Crystal record: RhIr4Ni3 (P2/m)

RhIr4Ni3 was built from RhCo4Ni3 (P2/m; itself made from Co by substitution) by replacing Co by Ir.

Method
Structure relaxed by r2SCAN in our DFT code. Relaxed separately: the hybrid HSE06 (our DFT code) and PBEsol (our DFT code).

Computing times, on virtual CPUs of a shared AMD EPYC server
Method | k-points | One run
r2SCAN (our DFT code) | 9×15×5 | 2.5 min on 2 CPUs
r2SCAN (VASP) | 9×15×5 | not given
PBEsol (our DFT code) | 9×15×5 | 79 s on 2 CPUs
r2SCAN+rVV10 (our DFT code) | 9×15×5 | 81 s on 2 CPUs
TASK (VASP) | 9×15×5 | not given
HSE06 (our DFT code) | 7×12×4 | 96 s on 12 CPUs
PBEsol+DMFT (w2dynamics) | 14×8×4 | not given
One run is the wall time to compute the 8-atom cell from scratch, at fixed geometry with those k-points, plus any analysis of its bands, orbitals and charges, which differs between methods. DMFT's k-points and times are for primitive cells, which can have fewer atoms, and one run covers its bands and all the iterations of its loop.

r2SCAN tends to overstate a metal's moments. HSE06 tends to make a metal's bands too wide and its moments too large, so a GGA is often nearer to measurement. The density of states is a broadened average over interpolated bands, and can be 20% or more from the value at the Fermi level itself. Bulk RhIr4Ni3 was computed with parallel spins. At its relaxed geometry under PBEsol, one antiparallel start ends within 15 meV per magnetic atom, so the true order is left open. That test may not hold for r2SCAN, which finds much larger moments.

Structure
The crystal is monoclinic (P2/m). Its primitive cell in extended XYZ format, in Å:
8
Lattice="4.5648 0 0.0379 0 2.6634 0 -1.4497 0 8.6264" pbc="T T T"
Ir 2.331 0 6.531
Ir 1.558 1.332 4.332
Ir 0.784 0 2.134
Ir -0.725 0 4.313
Ni 0.061 1.332 6.516
Ni 3.054 1.332 2.148
Ni 2.282 0 0.019
Rh 0 1.332 0

Properties
Formation energy (eV/atom): r2SCAN gives 0.046, HSE06 gives −0.065, PBEsol gives 0.066
Spin moment per atom (μB): r2SCAN gives 0.59, HSE06 gives 0.55, PBEsol gives 0.21
Volume per atom (Å³): r2SCAN gives 13.13, HSE06 gives 13.27, PBEsol gives 12.87
Density of states at E_F (states/eV per atom): r2SCAN gives 1.00, HSE06 gives 0.49, PBEsol gives 1.55

It has no band gap in r2SCAN, and the states at the Fermi level are mainly Ir d and Ni d. It has none in HSE06 either. The hybrid HISS in our DFT code has no result, as it relaxes the parent to another structure. Dynamical mean-field theory (PBEsol+DMFT in w2dynamics; U = 8.5 eV and J = 0.93 eV on Ni d; U = 4.5 eV and J = 0.67 eV on Rh d) describes the paramagnet at 600 K. Such results depend on U and J. The paramagnet is a Fermi liquid. It has a mass enhancement of 1.4 and no large unscreened d moment.

Stability
At 0 K, the machine-learned potential PET-OMat-S finds no imaginary vibration in a supercell of 64 atoms. In r2SCAN it is unstable against its elements.